Relaxed structures: NbW2CN2

Hydrostatic pressure was applied to NbW2CN2. The atoms and the lattice relaxed at each pressure.

NbW2CN2 (P3m1), unstable to distortion according to a learned potential, relaxed in r2SCAN (VASP):
{"group": "P3m1", "cell": {"a": 3.101, "c": 18.098}, "sites": [["C", "1b", "1/3", "2/3", 0.6741], ["C", "1c", "2/3", "1/3", 0.8388], ["N", "1b", "1/3", "2/3", 0.0059], ["N", "1b", "1/3", "2/3", 0.3437], ["N", "1c", "2/3", "1/3", 0.1759], ["N", "1c", "2/3", "1/3", 0.5108], ["Nb", "1b", "1/3", "2/3", 0.1158], ["Nb", "1c", "2/3", "1/3", 0.2849], ["W", "1b", "1/3", "2/3", 0.4506], ["W", "1b", "1/3", "2/3", 0.7836], ["W", "1c", "2/3", "1/3", 0.6189], ["W", "1c", "2/3", "1/3", 0.947]]}

NbW2CN2 (P3m1), unstable to distortion according to a learned potential, relaxed in PBEsol (VASP):
{"group": "P3m1", "cell": {"a": 3.075, "c": 18.086}, "sites": [["C", "1b", "1/3", "2/3", 0.6745], ["C", "1c", "2/3", "1/3", 0.8399], ["N", "1b", "1/3", "2/3", 0.0063], ["N", "1b", "1/3", "2/3", 0.3434], ["N", "1c", "2/3", "1/3", 0.1758], ["N", "1c", "2/3", "1/3", 0.5096], ["Nb", "1b", "1/3", "2/3", 0.1161], ["Nb", "1c", "2/3", "1/3", 0.2846], ["W", "1b", "1/3", "2/3", 0.4503], ["W", "1b", "1/3", "2/3", 0.7836], ["W", "1c", "2/3", "1/3", 0.6179], ["W", "1c", "2/3", "1/3", 0.9482]]}

NbW2CN2 (P3m1), at 2 GPa, relaxed in r2SCAN (VASP):
{"group": "P3m1", "cell": {"a": 3.088, "c": 18.101}, "sites": [["C", "1b", "1/3", "2/3", 0.6743], ["C", "1c", "2/3", "1/3", 0.8389], ["N", "1b", "1/3", "2/3", 0.006], ["N", "1b", "1/3", "2/3", 0.3438], ["N", "1c", "2/3", "1/3", 0.176], ["N", "1c", "2/3", "1/3", 0.5108], ["Nb", "1b", "1/3", "2/3", 0.1157], ["Nb", "1c", "2/3", "1/3", 0.2847], ["W", "1b", "1/3", "2/3", 0.4505], ["W", "1b", "1/3", "2/3", 0.7835], ["W", "1c", "2/3", "1/3", 0.6188], ["W", "1c", "2/3", "1/3", 0.9469]]}

NbW2CN2 (P3m1), at 2 GPa, relaxed in PBEsol (VASP):
{"group": "P3m1", "cell": {"a": 3.061, "c": 18.101}, "sites": [["C", "1b", "1/3", "2/3", 0.6746], ["C", "1c", "2/3", "1/3", 0.8401], ["N", "1b", "1/3", "2/3", 0.0065], ["N", "1b", "1/3", "2/3", 0.3435], ["N", "1c", "2/3", "1/3", 0.1759], ["N", "1c", "2/3", "1/3", 0.5097], ["Nb", "1b", "1/3", "2/3", 0.116], ["Nb", "1c", "2/3", "1/3", 0.2843], ["W", "1b", "1/3", "2/3", 0.4502], ["W", "1b", "1/3", "2/3", 0.7834], ["W", "1c", "2/3", "1/3", 0.6177], ["W", "1c", "2/3", "1/3", 0.948]]}

NbW2CN2 (P3m1), at 4 GPa, relaxed in r2SCAN (VASP):
{"group": "P3m1", "cell": {"a": 3.076, "c": 18.104}, "sites": [["C", "1b", "1/3", "2/3", 0.6745], ["C", "1c", "2/3", "1/3", 0.8391], ["N", "1b", "1/3", "2/3", 0.0062], ["N", "1b", "1/3", "2/3", 0.3439], ["N", "1c", "2/3", "1/3", 0.1761], ["N", "1c", "2/3", "1/3", 0.5108], ["Nb", "1b", "1/3", "2/3", 0.1156], ["Nb", "1c", "2/3", "1/3", 0.2845], ["W", "1b", "1/3", "2/3", 0.4504], ["W", "1b", "1/3", "2/3", 0.7834], ["W", "1c", "2/3", "1/3", 0.6186], ["W", "1c", "2/3", "1/3", 0.9469]]}

NbW2CN2 (P3m1), at 4 GPa, relaxed in PBEsol (VASP):
{"group": "P3m1", "cell": {"a": 3.049, "c": 18.108}, "sites": [["C", "1b", "1/3", "2/3", 0.6748], ["C", "1c", "2/3", "1/3", 0.8402], ["N", "1b", "1/3", "2/3", 0.0066], ["N", "1b", "1/3", "2/3", 0.3436], ["N", "1c", "2/3", "1/3", 0.176], ["N", "1c", "2/3", "1/3", 0.5098], ["Nb", "1b", "1/3", "2/3", 0.116], ["Nb", "1c", "2/3", "1/3", 0.2841], ["W", "1b", "1/3", "2/3", 0.4501], ["W", "1b", "1/3", "2/3", 0.7833], ["W", "1c", "2/3", "1/3", 0.6177], ["W", "1c", "2/3", "1/3", 0.9479]]}

NbW2CN2 (P3m1), at 8 GPa, relaxed in r2SCAN (VASP):
{"group": "P3m1", "cell": {"a": 3.053, "c": 18.108}, "sites": [["C", "1b", "1/3", "2/3", 0.6748], ["C", "1c", "2/3", "1/3", 0.8394], ["N", "1b", "1/3", "2/3", 0.0064], ["N", "1b", "1/3", "2/3", 0.344], ["N", "1c", "2/3", "1/3", 0.1762], ["N", "1c", "2/3", "1/3", 0.5108], ["Nb", "1b", "1/3", "2/3", 0.1155], ["Nb", "1c", "2/3", "1/3", 0.2842], ["W", "1b", "1/3", "2/3", 0.4503], ["W", "1b", "1/3", "2/3", 0.7833], ["W", "1c", "2/3", "1/3", 0.6184], ["W", "1c", "2/3", "1/3", 0.9468]]}

NbW2CN2 (P3m1), at 8 GPa, relaxed in PBEsol (VASP):
{"group": "P3m1", "cell": {"a": 3.026, "c": 18.114}, "sites": [["C", "1b", "1/3", "2/3", 0.6751], ["C", "1c", "2/3", "1/3", 0.8405], ["N", "1b", "1/3", "2/3", 0.0069], ["N", "1b", "1/3", "2/3", 0.3437], ["N", "1c", "2/3", "1/3", 0.1761], ["N", "1c", "2/3", "1/3", 0.51], ["Nb", "1b", "1/3", "2/3", 0.1158], ["Nb", "1c", "2/3", "1/3", 0.2838], ["W", "1b", "1/3", "2/3", 0.4499], ["W", "1b", "1/3", "2/3", 0.7831], ["W", "1c", "2/3", "1/3", 0.6175], ["W", "1c", "2/3", "1/3", 0.9477]]}
